Trigonal Si5C4Ge from first principles

The starting structure is that of SiC (P3m1), with 1/5 of the C replaced by Ge in one ordered arrangement.

Structure relaxed by PBEsol in the program VASP. Relaxed separately: the machine-learned potential MACE-MPA-0 and r2SCAN (our DFT code).

Computing times, on virtual CPUs of a shared Intel Xeon (Granite Rapids) server
Method | k-points | One run
PBEsol (VASP) | 12×12×2 | not given
r2SCAN (our DFT code) | 12×12×2 | 2.7 min on 1 CPU
MACE-MPA-0 | n/a | under 1 s on 1 CPU
One run is the wall time to compute the 10-atom cell from scratch, at fixed geometry with those k-points, plus any analysis of its bands, orbitals and charges, which differs between methods.

A machine-learned potential finds that this structure, once disturbed, distorts and gains at least 64 meV per atom. The density of states is a broadened average over interpolated bands, and can be 20% or more from the value at the Fermi level itself. The formation energy's elemental references include diamond-cubic C.

The crystal is trigonal, P3m1 (No. 156), with a = 3.042 Å, c = 15.405 Å. Its sites are C 1a (0, 0, 0.9685), 1c (2/3, 1/3, 0.2962), 1b (1/3, 2/3, 0.1323), 1b (1/3, 2/3, 0.8042); Si 1a (0, 0, 0.3380), 1a (0, 0, 0.8457), 1b (1/3, 2/3, 0.0099), 1c (2/3, 1/3, 0.1737), 1b (1/3, 2/3, 0.6811); Ge 1a (0, 0, 0.5004).

Method | Formation energy (eV/atom) | Volume per atom (Å³) | Density of states at E_F (states/eV per atom) | Highest phonon at Γ (cm⁻¹)
PBEsol | −0.024 | 12.34 | 0.19 | n/a
MACE-MPA-0 | −0.050 | 12.50 | n/a | 834
r2SCAN | −0.041 | 12.97 | 0.15 | n/a

It has no band gap in PBEsol. RPBE+SOC in our DFT code has no result, as it relaxes the crystal to another structure.

At 0 K, PBEsol in our DFT code finds it unstable against strain.